Relaxed structures: NiO2

A uniaxial stress strained NiO2 along [1-100]. Positive strain is tensile. The atoms and the rest of the lattice relaxed, so that the only stress is the imposed one.

NiO2 (P-3m1), -1.6% uniaxial strain along [1-100], relaxed in HSE06+D3 (VASP) (doubtful: two programs disagree under rVV10):
{"group": "C2/m", "cell": {"a": 4.706, "b": 2.771, "c": 4.614, "beta": 91.59}, "sites": [["Ni", "2a", 0, 0, 0], ["O", "4i", 0.1704, 0.5, 0.2037]]}

NiO2 (P-3m1), -1.6% uniaxial strain along [1-100], relaxed in r2SCAN+D3(BJ) (our DFT code) (doubtful: two programs disagree under rVV10):
{"group": "C2/m", "cell": {"a": 4.727, "b": 2.784, "c": 4.42, "beta": 91.08}, "sites": [["Ni", "2a", 0, 0, 0], ["O", "4i", 0.1688, 0.5, 0.2141]]}

NiO2 (P-3m1), -1.6% uniaxial strain along [1-100], relaxed in LDA (GPAW) (doubtful: it relaxed to a cell whose proportions differ from the given one's by over 8%):
{"group": "C2/m", "cell": {"a": 4.715, "b": 2.778, "c": 4.217, "beta": 91.41}, "sites": [["Ni", "2a", 0, 0, 0], ["O", "4i", 0.1698, 0.5, 0.2203]]}

NiO2 (P-3m1), -1.6% uniaxial strain along [1-100], relaxed in r2SCAN+rVV10 (VASP):
{"group": "C2/m", "cell": {"a": 4.737, "b": 2.79, "c": 4.322, "beta": 91.07}, "sites": [["Ni", "2a", 0, 0, 0], ["O", "4i", 0.1687, 0.5, 0.2199]]}

NiO2 (P-3m1), -1.6% uniaxial strain along [1-100], relaxed in optB88-vdW (CP2K) (doubtful: it relaxed to a cell whose proportions differ from the given one's by over 8%):
{"group": "C2/m", "cell": {"a": 4.808, "b": 2.832, "c": 4.346, "beta": 92.13}, "sites": [["Ni", "2a", 0, 0, 0], ["O", "4i", 0.1727, 0.5, 0.2197]]}

NiO2 (P-3m1), -0.8% uniaxial strain along [1-100], relaxed in HSE06+D3 (VASP) (doubtful: two programs disagree under rVV10):
{"group": "C2/m", "cell": {"a": 4.743, "b": 2.766, "c": 4.598, "beta": 90.3}, "sites": [["Ni", "2a", 0, 0, 0], ["O", "4i", 0.1668, 0.5, 0.2035]]}

NiO2 (P-3m1), -0.8% uniaxial strain along [1-100], relaxed in rVV10 (our DFT code) (doubtful: it relaxed to a cell whose proportions differ from the given one's by over 8%):
{"group": "C2/m", "cell": {"a": 4.884, "b": 2.848, "c": 4.296, "beta": 90.34}, "sites": [["Ni", "2a", 0, 0, 0], ["O", "4i", 0.1672, 0.5, 0.2217]]}

NiO2 (P-3m1), -0.8% uniaxial strain along [1-100], relaxed in r2SCAN+D3(BJ) (our DFT code) (doubtful: two programs disagree under rVV10):
{"group": "C2/m", "cell": {"a": 4.765, "b": 2.778, "c": 4.406, "beta": 90.39}, "sites": [["Ni", "2a", 0, 0, 0], ["O", "4i", 0.1672, 0.5, 0.2139]]}

NiO2 (P-3m1), -0.8% uniaxial strain along [1-100], relaxed in LDA (GPAW) (doubtful: it relaxed to a cell whose proportions differ from the given one's by over 8%):
{"group": "C2/m", "cell": {"a": 4.753, "b": 2.772, "c": 4.199, "beta": 90.68}, "sites": [["Ni", "2a", 0, 0, 0], ["O", "4i", 0.1682, 0.5, 0.2202]]}

NiO2 (P-3m1), -0.8% uniaxial strain along [1-100], relaxed in r2SCAN+rVV10 (VASP):
{"group": "C2/m", "cell": {"a": 4.775, "b": 2.784, "c": 4.308, "beta": 90.4}, "sites": [["Ni", "2a", 0, 0, 0], ["O", "4i", 0.1673, 0.5, 0.2197]]}

NiO2 (P-3m1), -0.8% uniaxial strain along [1-100], relaxed in optB88-vdW (CP2K) (doubtful: it relaxed to a cell whose proportions differ from the given one's by over 8%):
{"group": "C2/m", "cell": {"a": 4.847, "b": 2.826, "c": 4.332, "beta": 91.47}, "sites": [["Ni", "2a", 0, 0, 0], ["O", "4i", 0.1711, 0.5, 0.2195]]}

NiO2 (P-3m1), +0.8% uniaxial strain along [1-100], relaxed in HSE06+D3 (VASP) (doubtful: two programs disagree under rVV10):
{"group": "C2/m", "cell": {"a": 4.82, "b": 2.757, "c": 4.58, "beta": 90.21}, "sites": [["Ni", "2a", 0, 0, 0], ["O", "4i", 0.1667, 0.5, 0.7973]]}

NiO2 (P-3m1), +0.8% uniaxial strain along [1-100], relaxed in rVV10 (our DFT code) (doubtful: it relaxed to a cell whose proportions differ from the given one's by over 8%):
{"group": "C2/m", "cell": {"a": 4.963, "b": 2.838, "c": 4.269, "beta": 90.27}, "sites": [["Ni", "2a", 0, 0, 0], ["O", "4i", 0.1664, 0.5, 0.7786]]}

NiO2 (P-3m1), +0.8% uniaxial strain along [1-100], relaxed in r2SCAN+D3(BJ) (our DFT code) (doubtful: two programs disagree under rVV10):
{"group": "C2/m", "cell": {"a": 4.841, "b": 2.769, "c": 4.379, "beta": 90.29}, "sites": [["Ni", "2a", 0, 0, 0], ["O", "4i", 0.1664, 0.5, 0.7865]]}

NiO2 (P-3m1), +0.8% uniaxial strain along [1-100], relaxed in LDA (GPAW) (doubtful: it relaxed to a cell whose proportions differ from the given one's by over 8%):
{"group": "C2/m", "cell": {"a": 4.829, "b": 2.761, "c": 4.168, "beta": 90.14}, "sites": [["Ni", "2a", 0, 0, 0], ["O", "4i", 0.1669, 0.5, 0.7801]]}

NiO2 (P-3m1), +0.8% uniaxial strain along [1-100], relaxed in r2SCAN+rVV10 (VASP):
{"group": "C2/m", "cell": {"a": 4.852, "b": 2.774, "c": 4.278, "beta": 90.33}, "sites": [["Ni", "2a", 0, 0, 0], ["O", "4i", 0.1663, 0.5, 0.7805]]}

NiO2 (P-3m1), +0.8% uniaxial strain along [1-100], relaxed in optB88-vdW (CP2K) (doubtful: it relaxed to a cell whose proportions differ from the given one's by over 8%):
{"group": "C2/m", "cell": {"a": 4.924, "b": 2.815, "c": 4.308, "beta": 91.04}, "sites": [["Ni", "2a", 0, 0, 0], ["O", "4i", 0.1637, 0.5, 0.7811]]}

NiO2 (P-3m1), +1.6% uniaxial strain along [1-100], relaxed in HSE06+D3 (VASP) (doubtful: two programs disagree under rVV10):
{"group": "C2/m", "cell": {"a": 4.857, "b": 2.752, "c": 4.563, "beta": 90.35}, "sites": [["Ni", "2a", 0, 0, 0], ["O", "4i", 0.167, 0.5, 0.7974]]}

NiO2 (P-3m1), +1.6% uniaxial strain along [1-100], relaxed in rVV10 (our DFT code) (doubtful: it relaxed to a cell whose proportions differ from the given one's by over 8%):
{"group": "C2/m", "cell": {"a": 5.001, "b": 2.833, "c": 4.256, "beta": 90.42}, "sites": [["Ni", "2a", 0, 0, 0], ["O", "4i", 0.1663, 0.5, 0.7788]]}

NiO2 (P-3m1), +1.6% uniaxial strain along [1-100], relaxed in r2SCAN+D3(BJ) (our DFT code) (doubtful: two programs disagree under rVV10):
{"group": "C2/m", "cell": {"a": 4.879, "b": 2.764, "c": 4.367, "beta": 90.53}, "sites": [["Ni", "2a", 0, 0, 0], ["O", "4i", 0.1662, 0.5, 0.7866]]}

NiO2 (P-3m1), +1.6% uniaxial strain along [1-100], relaxed in LDA (GPAW) (doubtful: it relaxed to a cell whose proportions differ from the given one's by over 8%):
{"group": "C2/m", "cell": {"a": 4.866, "b": 2.756, "c": 4.153, "beta": 90.42}, "sites": [["Ni", "2a", 0, 0, 0], ["O", "4i", 0.1666, 0.5, 0.7802]]}

NiO2 (P-3m1), +1.6% uniaxial strain along [1-100], relaxed in r2SCAN+rVV10 (VASP):
{"group": "C2/m", "cell": {"a": 4.889, "b": 2.77, "c": 4.262, "beta": 90.59}, "sites": [["Ni", "2a", 0, 0, 0], ["O", "4i", 0.1661, 0.5, 0.7805]]}

NiO2 (P-3m1), +1.6% uniaxial strain along [1-100], relaxed in optB88-vdW (CP2K) (doubtful: it relaxed to a cell whose proportions differ from the given one's by over 8%):
{"group": "C2/m", "cell": {"a": 4.962, "b": 2.81, "c": 4.295, "beta": 91.14}, "sites": [["Ni", "2a", 0, 0, 0], ["O", "4i", 0.164, 0.5, 0.7813]]}

NiO2 (P-3m1), +1.6% uniaxial strain along [1-100], other dimensions held, relaxed in HSE06+D3 (VASP) (doubtful: two programs disagree under rVV10):
{"group": "C2/m", "cell": {"a": 4.858, "b": 2.761, "c": 4.581, "beta": 90.0}, "sites": [["Ni", "2a", 0, 0, 0], ["O", "4i", 0.168, 0.5, 0.7985]]}

NiO2 (P-3m1), +1.6% uniaxial strain along [1-100], other dimensions held, relaxed in rVV10 (our DFT code) (doubtful: it relaxed to a cell whose proportions differ from the given one's by over 8%):
{"group": "C2/m", "cell": {"a": 5.002, "b": 2.843, "c": 4.282, "beta": 90.0}, "sites": [["Ni", "2a", 0, 0, 0], ["O", "4i", 0.1675, 0.5, 0.7805]]}

NiO2 (P-3m1), +1.6% uniaxial strain along [1-100], other dimensions held, relaxed in r2SCAN+D3(BJ) (our DFT code) (doubtful: two programs disagree under rVV10):
{"group": "C2/m", "cell": {"a": 4.88, "b": 2.773, "c": 4.395, "beta": 90.0}, "sites": [["Ni", "2a", 0, 0, 0], ["O", "4i", 0.1677, 0.5, 0.7884]]}

NiO2 (P-3m1), +1.6% uniaxial strain along [1-100], other dimensions held, relaxed in LDA (GPAW) (doubtful: it relaxed to a cell whose proportions differ from the given one's by over 8%):
{"group": "C2/m", "cell": {"a": 4.868, "b": 2.766, "c": 4.184, "beta": 90.0}, "sites": [["Ni", "2a", 0, 0, 0], ["O", "4i", 0.1677, 0.5, 0.7823]]}

NiO2 (P-3m1), +1.6% uniaxial strain along [1-100], other dimensions held, relaxed in r2SCAN+rVV10 (VASP):
{"group": "C2/m", "cell": {"a": 4.891, "b": 2.779, "c": 4.294, "beta": 90.0}, "sites": [["Ni", "2a", 0, 0, 0], ["O", "4i", 0.1677, 0.5, 0.7825]]}

NiO2 (P-3m1), +1.6% uniaxial strain along [1-100], other dimensions held, relaxed in optB88-vdW (CP2K) (doubtful: it relaxed to a cell whose proportions differ from the given one's by over 8%):
{"group": "C2/m", "cell": {"a": 4.963, "b": 2.82, "c": 4.322, "beta": 90.0}, "sites": [["Ni", "2a", 0, 0, 0], ["O", "4i", 0.1677, 0.5, 0.7831]]}
